Relaxed structures: Bi2Sb4Se3Te6

One point defect at a time was put into Bi2Sb4Se3Te6: Sb vacancy (site 2 of 4); Te vacancy (site 1 of 6); Bi vacancy (next to 3 Se and 3 Te). The perfect cell has 45 atoms. Its lattice was held, and the atoms relaxed.

Bi2Sb4Se3Te6 (P3m1), relaxed in r2SCAN+D3(BJ):
{"group": "P3m1", "cell": {"a": 4.236, "c": 30.274}, "sites": [["Bi", "1a", 0, 0, 0.6017], ["Bi", "1b", "1/3", "2/3", 0.2668], ["Sb", "1a", 0, 0, 0.4024], ["Sb", "1b", "1/3", "2/3", 0.0513], ["Sb", "1c", "2/3", "1/3", 0.7376], ["Sb", "1c", "2/3", "1/3", 0.9345], ["Se", "1a", 0, 0, 0.9925], ["Se", "1b", "1/3", "2/3", 0.887], ["Se", "1c", "2/3", "1/3", 0.5518], ["Te", "1a", 0, 0, 0.2074], ["Te", "1a", 0, 0, 0.7938], ["Te", "1b", "1/3", "2/3", 0.4583], ["Te", "1b", "1/3", "2/3", 0.6708], ["Te", "1c", "2/3", "1/3", 0.108], ["Te", "1c", "2/3", "1/3", 0.3359]]}

Bi2Sb4Se3Te6 (P3m1), relaxed in r2SCAN+rVV10:
{"group": "P3m1", "cell": {"a": 4.238, "c": 30.277}, "sites": [["Bi", "1a", 0, 0, 0.6017], ["Bi", "1b", "1/3", "2/3", 0.2667], ["Sb", "1a", 0, 0, 0.4024], ["Sb", "1b", "1/3", "2/3", 0.0514], ["Sb", "1c", "2/3", "1/3", 0.7377], ["Sb", "1c", "2/3", "1/3", 0.9345], ["Se", "1a", 0, 0, 0.9926], ["Se", "1b", "1/3", "2/3", 0.8869], ["Se", "1c", "2/3", "1/3", 0.5517], ["Te", "1a", 0, 0, 0.2072], ["Te", "1a", 0, 0, 0.794], ["Te", "1b", "1/3", "2/3", 0.4585], ["Te", "1b", "1/3", "2/3", 0.6707], ["Te", "1c", "2/3", "1/3", 0.1082], ["Te", "1c", "2/3", "1/3", 0.3358]]}

A neutral Sb vacancy (site 2 of 4) in Bi2Sb4Se3Te6 (P3m1), 45-atom cell, relaxed in r2SCAN+D3(BJ):
{"group": "P31m", "cell": {"a": 7.338, "c": 30.274}, "sites": [["Bi", "3c", 0, 0.3336, 0.7346], ["Bi", "3c", 0, 0.6669, 0.3981], ["Sb", "1a", 0, 0, 0.2618], ["Sb", "2b", "1/3", "2/3", 0.0659], ["Sb", "2b", "1/3", "2/3", 0.2611], ["Sb", "3c", 0, 0.3393, 0.9506], ["Sb", "3c", 0, 0.6665, 0.5981], ["Se", "1a", 0, 0, 0.4486], ["Se", "2b", "1/3", "2/3", 0.4485], ["Se", "3c", 0, 0.3771, 0.1101], ["Se", "3c", 0, 0.6708, 0.0043], ["Te", "1a", 0, 0, 0.6648], ["Te", "1a", 0, 0, 0.8948], ["Te", "2b", "1/3", "2/3", 0.6643], ["Te", "2b", "1/3", "2/3", 0.8921], ["Te", "3c", 0, 0.3332, 0.5418], ["Te", "3c", 0, 0.3353, 0.3294], ["Te", "3c", 0, 0.6676, 0.7941], ["Te", "3c", 0, 0.6716, 0.2051]]}

A neutral Sb vacancy (site 2 of 4) in Bi2Sb4Se3Te6 (P3m1), 45-atom cell, relaxed in rVV10:
{"group": "P31m", "cell": {"a": 7.517, "c": 30.011}, "sites": [["Bi", "3c", 0, 0.3335, 0.7362], ["Bi", "3c", 0, 0.667, 0.398], ["Sb", "1a", 0, 0, 0.2559], ["Sb", "2b", "1/3", "2/3", 0.0718], ["Sb", "2b", "1/3", "2/3", 0.2566], ["Sb", "3c", 0, 0.3381, 0.9511], ["Sb", "3c", 0, 0.6662, 0.5954], ["Se", "1a", 0, 0, 0.4504], ["Se", "2b", "1/3", "2/3", 0.4502], ["Se", "3c", 0, 0.3593, 0.1179], ["Se", "3c", 0, 0.6587, 0.0069], ["Te", "1a", 0, 0, 0.6644], ["Te", "1a", 0, 0, 0.8912], ["Te", "2b", "1/3", "2/3", 0.664], ["Te", "2b", "1/3", "2/3", 0.8916], ["Te", "3c", 0, 0.3328, 0.5377], ["Te", "3c", 0, 0.335, 0.3279], ["Te", "3c", 0, 0.6684, 0.7972], ["Te", "3c", 0, 0.6697, 0.1991]]}

A neutral Sb vacancy (site 2 of 4) in Bi2Sb4Se3Te6 (P3m1), 45-atom cell, relaxed in r2SCAN+rVV10:
{"group": "P31m", "cell": {"a": 7.34, "c": 30.277}, "sites": [["Bi", "3c", 0, 0.3336, 0.7346], ["Bi", "3c", 0, 0.6668, 0.3981], ["Sb", "1a", 0, 0, 0.2616], ["Sb", "2b", "1/3", "2/3", 0.0659], ["Sb", "2b", "1/3", "2/3", 0.261], ["Sb", "3c", 0, 0.3396, 0.9508], ["Sb", "3c", 0, 0.6665, 0.5979], ["Se", "1a", 0, 0, 0.4487], ["Se", "2b", "1/3", "2/3", 0.4487], ["Se", "3c", 0, 0.3762, 0.1103], ["Se", "3c", 0, 0.6716, 0.0047], ["Te", "1a", 0, 0, 0.6647], ["Te", "1a", 0, 0, 0.895], ["Te", "2b", "1/3", "2/3", 0.6642], ["Te", "2b", "1/3", "2/3", 0.8921], ["Te", "3c", 0, 0.3332, 0.5414], ["Te", "3c", 0, 0.3352, 0.3294], ["Te", "3c", 0, 0.6676, 0.7941], ["Te", "3c", 0, 0.6715, 0.2049]]}

A neutral Te vacancy (site 1 of 6) in Bi2Sb4Se3Te6 (P3m1), 45-atom cell, relaxed in r2SCAN+D3(BJ):
{"group": "P31m", "cell": {"a": 7.338, "c": 30.274}, "sites": [["Bi", "1a", 0, 0, 0.3938], ["Bi", "2b", "1/3", "2/3", 0.3969], ["Bi", "3c", 0, 0.6663, 0.7331], ["Sb", "1a", 0, 0, 0.5971], ["Sb", "2b", "1/3", "2/3", 0.5972], ["Sb", "3c", 0, 0.3154, 0.2593], ["Sb", "3c", 0, 0.322, 0.0689], ["Sb", "3c", 0, 0.6578, 0.9507], ["Se", "1a", 0, 0, 0.0129], ["Se", "2b", "1/3", "2/3", 0.008], ["Se", "3c", 0, 0.3329, 0.4458], ["Se", "3c", 0, 0.6793, 0.1166], ["Te", "1a", 0, 0, 0.7926], ["Te", "2b", "1/3", "2/3", 0.2076], ["Te", "2b", "1/3", "2/3", 0.7925], ["Te", "3c", 0, 0.3334, 0.6636], ["Te", "3c", 0, 0.3336, 0.8938], ["Te", "3c", 0, 0.6589, 0.3258], ["Te", "3c", 0, 0.6667, 0.541]]}

A neutral Te vacancy (site 1 of 6) in Bi2Sb4Se3Te6 (P3m1), 45-atom cell, relaxed in rVV10:
{"group": "P31m", "cell": {"a": 7.517, "c": 30.011}, "sites": [["Bi", "1a", 0, 0, 0.3959], ["Bi", "2b", "1/3", "2/3", 0.399], ["Bi", "3c", 0, 0.6661, 0.7344], ["Sb", "1a", 0, 0, 0.5945], ["Sb", "2b", "1/3", "2/3", 0.5947], ["Sb", "3c", 0, 0.317, 0.2579], ["Sb", "3c", 0, 0.3265, 0.0703], ["Sb", "3c", 0, 0.6611, 0.949], ["Se", "1a", 0, 0, 0.012], ["Se", "2b", "1/3", "2/3", 0.0087], ["Se", "3c", 0, 0.331, 0.4494], ["Se", "3c", 0, 0.6762, 0.1192], ["Te", "1a", 0, 0, 0.7952], ["Te", "2b", "1/3", "2/3", 0.2048], ["Te", "2b", "1/3", "2/3", 0.7951], ["Te", "3c", 0, 0.333, 0.8909], ["Te", "3c", 0, 0.3332, 0.6633], ["Te", "3c", 0, 0.6563, 0.3266], ["Te", "3c", 0, 0.6663, 0.5371]]}

A neutral Te vacancy (site 1 of 6) in Bi2Sb4Se3Te6 (P3m1), 45-atom cell, relaxed in r2SCAN+rVV10:
{"group": "P31m", "cell": {"a": 7.34, "c": 30.277}, "sites": [["Bi", "1a", 0, 0, 0.3938], ["Bi", "2b", "1/3", "2/3", 0.3969], ["Bi", "3c", 0, 0.6663, 0.7332], ["Sb", "1a", 0, 0, 0.597], ["Sb", "2b", "1/3", "2/3", 0.5971], ["Sb", "3c", 0, 0.3157, 0.2593], ["Sb", "3c", 0, 0.3228, 0.0689], ["Sb", "3c", 0, 0.6585, 0.9507], ["Se", "1a", 0, 0, 0.0128], ["Se", "2b", "1/3", "2/3", 0.0082], ["Se", "3c", 0, 0.3326, 0.4459], ["Se", "3c", 0, 0.6788, 0.1167], ["Te", "1a", 0, 0, 0.7928], ["Te", "2b", "1/3", "2/3", 0.2074], ["Te", "2b", "1/3", "2/3", 0.7926], ["Te", "3c", 0, 0.3334, 0.6636], ["Te", "3c", 0, 0.3337, 0.8937], ["Te", "3c", 0, 0.6586, 0.3258], ["Te", "3c", 0, "2/3", 0.5408]]}

A neutral Bi vacancy (next to 3 Se and 3 Te) in Bi2Sb4Se3Te6 (P3m1), 45-atom cell, relaxed in r2SCAN+D3(BJ):
{"group": "P31m", "cell": {"a": 7.338, "c": 30.274}, "sites": [["Bi", "2b", "1/3", "2/3", 0.4094], ["Bi", "3c", 0, 0.6672, 0.7316], ["Sb", "1a", 0, 0, 0.5953], ["Sb", "2b", "1/3", "2/3", 0.5947], ["Sb", "3c", 0, 0.3329, 0.0646], ["Sb", "3c", 0, 0.3383, 0.2661], ["Sb", "3c", 0, 0.6664, 0.9475], ["Se", "1a", 0, 0, 0.0063], ["Se", "2b", "1/3", "2/3", 0.006], ["Se", "3c", 0, 0.3447, 0.4529], ["Se", "3c", 0, 0.6672, 0.1123], ["Te", "1a", 0, 0, 0.209], ["Te", "1a", 0, 0, 0.7913], ["Te", "2b", "1/3", "2/3", 0.2079], ["Te", "2b", "1/3", "2/3", 0.791], ["Te", "3c", 0, 0.3335, 0.8906], ["Te", "3c", 0, 0.3338, 0.6623], ["Te", "3c", 0, 0.6695, 0.5391], ["Te", "3c", 0, 0.6717, 0.3264]]}

A neutral Bi vacancy (next to 3 Se and 3 Te) in Bi2Sb4Se3Te6 (P3m1), 45-atom cell, relaxed in rVV10:
{"group": "P31m", "cell": {"a": 7.517, "c": 30.011}, "sites": [["Bi", "2b", "1/3", "2/3", 0.4069], ["Bi", "3c", 0, 0.6667, 0.7322], ["Sb", "1a", 0, 0, 0.5903], ["Sb", "2b", "1/3", "2/3", 0.5915], ["Sb", "3c", 0, 0.3334, 0.0679], ["Sb", "3c", 0, 0.341, 0.2659], ["Sb", "3c", 0, 0.6669, 0.9467], ["Se", "1a", 0, 0, 0.0073], ["Se", "2b", "1/3", "2/3", 0.0073], ["Se", "3c", 0, 0.3444, 0.4537], ["Se", "3c", 0, 0.6673, 0.1172], ["Te", "1a", 0, 0, 0.2076], ["Te", "1a", 0, 0, 0.7934], ["Te", "2b", "1/3", "2/3", 0.2061], ["Te", "2b", "1/3", "2/3", 0.7932], ["Te", "3c", 0, 0.3331, 0.6615], ["Te", "3c", 0, 0.3332, 0.8884], ["Te", "3c", 0, 0.6668, 0.534], ["Te", "3c", 0, 0.6752, 0.3295]]}

A neutral Bi vacancy (next to 3 Se and 3 Te) in Bi2Sb4Se3Te6 (P3m1), 45-atom cell, relaxed in r2SCAN+rVV10:
{"group": "P31m", "cell": {"a": 7.34, "c": 30.277}, "sites": [["Bi", "2b", "1/3", "2/3", 0.4093], ["Bi", "3c", 0, 0.6671, 0.7314], ["Sb", "1a", 0, 0, 0.595], ["Sb", "2b", "1/3", "2/3", 0.5944], ["Sb", "3c", 0, 0.3333, 0.0648], ["Sb", "3c", 0, 0.3386, 0.2663], ["Sb", "3c", 0, 0.6668, 0.9475], ["Se", "1a", 0, 0, 0.0062], ["Se", "2b", "1/3", "2/3", 0.0062], ["Se", "3c", 0, 0.3446, 0.4529], ["Se", "3c", 0, 0.6667, 0.1126], ["Te", "1a", 0, 0, 0.2091], ["Te", "1a", 0, 0, 0.7912], ["Te", "2b", "1/3", "2/3", 0.208], ["Te", "2b", "1/3", "2/3", 0.791], ["Te", "3c", 0, 0.3334, 0.8905], ["Te", "3c", 0, 0.3337, 0.6622], ["Te", "3c", 0, 0.6695, 0.5386], ["Te", "3c", 0, 0.6723, 0.3267]]}
